Relaxed structures: SiO2

Hydrostatic pressure was applied to SiO2. The atoms and the lattice relaxed at each pressure.

SiO2 (P42/mnm), at 3 GPa, relaxed in PBE (VASP):
{"group": "P4_2/mnm", "cell": {"a": 4.214, "c": 2.688}, "sites": [["O", "4f", 0.1937, 0.8063, 0.5], ["Si", "2a", 0, 0, 0]]}

SiO2 (P42/mnm), at 6 GPa, relaxed in PBE (VASP):
{"group": "P4_2/mnm", "cell": {"a": 4.196, "c": 2.683}, "sites": [["O", "4f", 0.1941, 0.8059, 0.5], ["Si", "2a", 0, 0, 0]]}

SiO2 (P42/mnm), at 9 GPa, relaxed in PBE (VASP):
{"group": "P4_2/mnm", "cell": {"a": 4.179, "c": 2.678}, "sites": [["O", "4f", 0.1945, 0.8055, 0.5], ["Si", "2a", 0, 0, 0]]}

SiO2 (P42/mnm), at 12 GPa, relaxed in PBE (VASP):
{"group": "P4_2/mnm", "cell": {"a": 4.164, "c": 2.673}, "sites": [["O", "4f", 0.1949, 0.8051, 0.5], ["Si", "2a", 0, 0, 0]]}
